Relaxed structures: TiSi

In TiSi, every Ti atom was replaced by Zr, Nb, Hf or Ta. Each began in the structure of TiSi, and the atoms and the lattice relaxed within its symmetry.

TiSi (Cmmm), relaxed in LAK (VASP):
{"group": "Cmmm", "cell": {"a": 3.671, "b": 4.221, "c": 3.803}, "sites": [["Si", "2d", 0, 0, 0.5], ["Ti", "2b", 0, 0.5, 0]]}

TiSi (Cmmm), relaxed in optB88-vdW (CP2K):
{"group": "Cmmm", "cell": {"a": 3.638, "b": 4.264, "c": 3.807}, "sites": [["Si", "2d", 0, 0, 0.5], ["Ti", "2b", 0, 0.5, 0]]}

ZrSi (Cmmm), unstable to distortion according to a learned potential, relaxed in LAK (VASP):
{"group": "Cmmm", "cell": {"a": 3.957, "b": 4.98, "c": 3.805}, "sites": [["Si", "2d", 0, 0, 0.5], ["Zr", "2b", 0, 0.5, 0]]}

NbSi (Cmmm), unstable to distortion according to a learned potential, relaxed in LAK (VASP):
{"group": "Cmmm", "cell": {"a": 3.603, "b": 4.727, "c": 3.773}, "sites": [["Nb", "2b", 0, 0.5, 0], ["Si", "2d", 0, 0, 0.5]]}

HfSi (Cmmm), unstable to distortion according to a learned potential, relaxed in r2SCAN (VASP):
{"group": "Cmmm", "cell": {"a": 3.868, "b": 4.788, "c": 3.774}, "sites": [["Hf", "2b", 0, 0.5, 0], ["Si", "2d", 0, 0, 0.5]]}

HfSi (Cmmm), unstable to distortion according to a learned potential, relaxed in LAK (VASP):
{"group": "Cmmm", "cell": {"a": 3.9, "b": 4.87, "c": 3.773}, "sites": [["Hf", "2b", 0, 0.5, 0], ["Si", "2d", 0, 0, 0.5]]}

HfSi (Cmmm), unstable to distortion according to a learned potential, relaxed in optB88-vdW (CP2K):
{"group": "Cmmm", "cell": {"a": 3.891, "b": 4.901, "c": 3.765}, "sites": [["Hf", "2b", 0, 0.5, 0], ["Si", "2d", 0, 0, 0.5]]}

TaSi (Cmmm), unstable to distortion according to a learned potential, relaxed in r2SCAN (VASP):
{"group": "Cmmm", "cell": {"a": 3.551, "b": 4.672, "c": 3.757}, "sites": [["Si", "2d", 0, 0, 0.5], ["Ta", "2b", 0, 0.5, 0]]}

TaSi (Cmmm), unstable to distortion according to a learned potential, relaxed in LAK (VASP):
{"group": "Cmmm", "cell": {"a": 3.579, "b": 4.718, "c": 3.773}, "sites": [["Si", "2d", 0, 0, 0.5], ["Ta", "2b", 0, 0.5, 0]]}

HfSi (Cmmm), held on the lattice of TiSi, relaxed in r2SCAN (VASP):
{"group": "Cmmm", "cell": {"a": 3.637, "b": 4.175, "c": 3.799}, "sites": [["Hf", "2b", 0, 0.5, 0], ["Si", "2d", 0, 0, 0.5]]}

HfSi (Cmmm), held on the lattice of TiSi, relaxed in LAK (VASP):
{"group": "Cmmm", "cell": {"a": 3.672, "b": 4.218, "c": 3.804}, "sites": [["Hf", "2b", 0, 0.5, 0], ["Si", "2d", 0, 0, 0.5]]}

HfSi (Cmmm), held on the lattice of TiSi, relaxed in optB88-vdW (CP2K):
{"group": "Cmmm", "cell": {"a": 3.638, "b": 4.264, "c": 3.807}, "sites": [["Hf", "2b", 0, 0.5, 0], ["Si", "2d", 0, 0, 0.5]]}
